Relaxed structures: In3GaSe3S

One point defect at a time was put into In3GaSe3S: S vacancy; Ga vacancy; In vacancy (next to 1 In and 3 Se). The perfect cell has 32 atoms. Its lattice was held, and the atoms relaxed.

A neutral S vacancy in In3GaSe3S (P3m1), 32-atom cell, relaxed in r2SCAN+D3(BJ):
{"group": "P3m1", "cell": {"a": 7.824, "c": 16.629}, "sites": [["Ga", "1a", 0, 0, 0.8296], ["Ga", "3d", 0.5003, 0.0006, 0.8279], ["In", "1a", 0, 0, 0.6726], ["In", "1b", "1/3", "2/3", 0.1741], ["In", "1b", "1/3", "2/3", 0.341], ["In", "3d", 0.3028, 0.1514, 0.3431], ["In", "3d", 0.3267, 0.1633, 0.1729], ["In", "3d", 0.5, 0, 0.6704], ["S", "3d", 0.5017, 0.0034, 0.4057], ["Se", "1a", 0, 0, 0.0877], ["Se", "1b", "1/3", "2/3", 0.5914], ["Se", "1b", "1/3", "2/3", 0.8934], ["Se", "3d", 0.3312, 0.1656, 0.5912], ["Se", "3d", 0.3343, 0.1672, 0.8943], ["Se", "3d", 0.5003, 0.0005, 0.0947]]}

A neutral S vacancy in In3GaSe3S (P3m1), 32-atom cell, relaxed in rVV10:
{"group": "P3m1", "cell": {"a": 7.999, "c": 16.567}, "sites": [["Ga", "1a", 0, 0, 0.8318], ["Ga", "3d", 0.5004, 0.0008, 0.8299], ["In", "1a", 0, 0, 0.6709], ["In", "1b", "1/3", "2/3", 0.1727], ["In", "1b", "1/3", "2/3", 0.3433], ["In", "3d", 0.3027, 0.1513, 0.3458], ["In", "3d", 0.327, 0.1635, 0.1709], ["In", "3d", 0.5001, 0.0002, 0.6684], ["S", "3d", 0.5014, 0.0028, 0.4087], ["Se", "1a", 0, 0, 0.0841], ["Se", "1b", "1/3", "2/3", 0.5881], ["Se", "1b", "1/3", "2/3", 0.8973], ["Se", "3d", 0.3308, 0.1654, 0.5876], ["Se", "3d", 0.3345, 0.1673, 0.8985], ["Se", "3d", 0.5001, 0.0001, 0.0911]]}

A neutral Ga vacancy in In3GaSe3S (P3m1), 32-atom cell, relaxed in r2SCAN+D3(BJ):
{"group": "P3m1", "cell": {"a": 7.824, "c": 16.629}, "sites": [["Ga", "3d", 0.3333, 0.1666, 0.8291], ["In", "1b", "1/3", "2/3", 0.7422], ["In", "1c", "2/3", "1/3", 0.1667], ["In", "1c", "2/3", "1/3", 0.3353], ["In", "3d", 0.1669, 0.3338, 0.3348], ["In", "3d", 0.167, 0.334, 0.1666], ["In", "3d", 0.3413, 0.1707, 0.6713], ["S", "1b", "1/3", "2/3", 0.4043], ["S", "3d", 0.3325, 0.1663, 0.404], ["Se", "1b", "1/3", "2/3", 0.0862], ["Se", "1c", "2/3", "1/3", 0.5867], ["Se", "1c", "2/3", "1/3", 0.8949], ["Se", "3d", 0.1781, 0.3563, 0.8717], ["Se", "3d", 0.1871, 0.3743, 0.6196], ["Se", "3d", 0.3331, 0.1665, 0.0867]]}

A neutral Ga vacancy in In3GaSe3S (P3m1), 32-atom cell, relaxed in rVV10:
{"group": "P3m1", "cell": {"a": 7.999, "c": 16.567}, "sites": [["Ga", "3d", 0.5012, 0.0024, 0.8309], ["In", "1a", 0, 0, 0.7432], ["In", "1b", "1/3", "2/3", 0.1649], ["In", "1b", "1/3", "2/3", 0.3373], ["In", "3d", 0.0046, 0.5023, 0.6687], ["In", "3d", 0.3324, 0.1662, 0.1647], ["In", "3d", 0.3328, 0.1664, 0.3369], ["S", "1a", 0, 0, 0.4077], ["S", "3d", 0.5004, 0.0008, 0.4073], ["Se", "1a", 0, 0, 0.0822], ["Se", "1b", "1/3", "2/3", 0.5845], ["Se", "1b", "1/3", "2/3", 0.8974], ["Se", "3d", 0.2915, 0.1458, 0.615], ["Se", "3d", 0.3106, 0.1553, 0.8769], ["Se", "3d", 0.5001, 0.0003, 0.0832]]}

A neutral In vacancy (next to 1 In and 3 Se) in In3GaSe3S (P3m1), 32-atom cell, relaxed in r2SCAN+D3(BJ):
31
Lattice="7.8242 0 0 -3.9121 6.776 0 0 0 16.6287" pbc="T T T"
Se 5.861 3.303 1.381
Se -3.822 6.715 1.453
Se -0.103 6.715 1.453
Se 1.949 2.721 2.375
In 5.861 0.987 2.583
In 0.045 4.45 2.607
In 3.853 4.45 2.607
In 5.861 1.237 5.383
In -0.116 4.545 5.422
In 4.014 4.545 5.422
S 5.861 3.385 6.737
S 1.949 3.668 6.738
S 0.111 6.774 6.721
S 3.788 6.774 6.721
In 1.949 1.251 6.901
Se 1.949 1.175 9.838
Se 5.861 1.178 9.838
Se -0.024 4.554 9.834
Se 3.922 4.554 9.834
In 3.939 0.02 11.173
In 7.783 0.02 11.173
In -1.963 3.425 11.192
In 1.949 3.474 11.159
Ga 0.005 0.039 13.803
Ga 3.894 0.039 13.803
Ga -1.963 3.413 13.803
Ga 1.949 3.409 13.783
Se 1.949 1.171 14.894
Se 5.861 1.151 14.875
Se 0.002 4.548 14.869
Se 3.897 4.548 14.869

A neutral In vacancy (next to 1 In and 3 Se) in In3GaSe3S (P3m1), 32-atom cell, relaxed in rVV10:
31
Lattice="7.9994 0 0 -3.9997 6.9277 0 0 0 16.567" pbc="T T T"
Se 5.993 3.388 1.316
Se -3.863 6.907 1.426
Se -0.151 6.907 1.426
Se 1.993 2.816 2.169
In 5.993 1.013 2.515
In 0.069 4.559 2.519
In 3.917 4.559 2.519
In 5.993 1.269 5.371
In -0.11 4.64 5.39
In 4.096 4.64 5.39
S 5.993 3.47 6.734
S 1.993 3.734 6.738
S 0.115 6.92 6.721
S 3.871 6.92 6.721
In 1.993 1.266 6.847
Se 1.993 1.193 9.816
Se 5.993 1.199 9.756
Se -0.021 4.647 9.755
Se 4.007 4.647 9.755
In 4.041 0.006 11.127
In 7.945 0.006 11.127
In -2.007 3.495 11.133
In 1.993 3.557 11.121
Ga 0 0.031 13.81
Ga 3.985 0.031 13.81
Ga -2.007 3.482 13.801
Ga 1.993 3.486 13.8
Se 1.993 1.189 14.925
Se 5.993 1.17 14.911
Se -0.002 4.645 14.909
Se 3.988 4.645 14.909
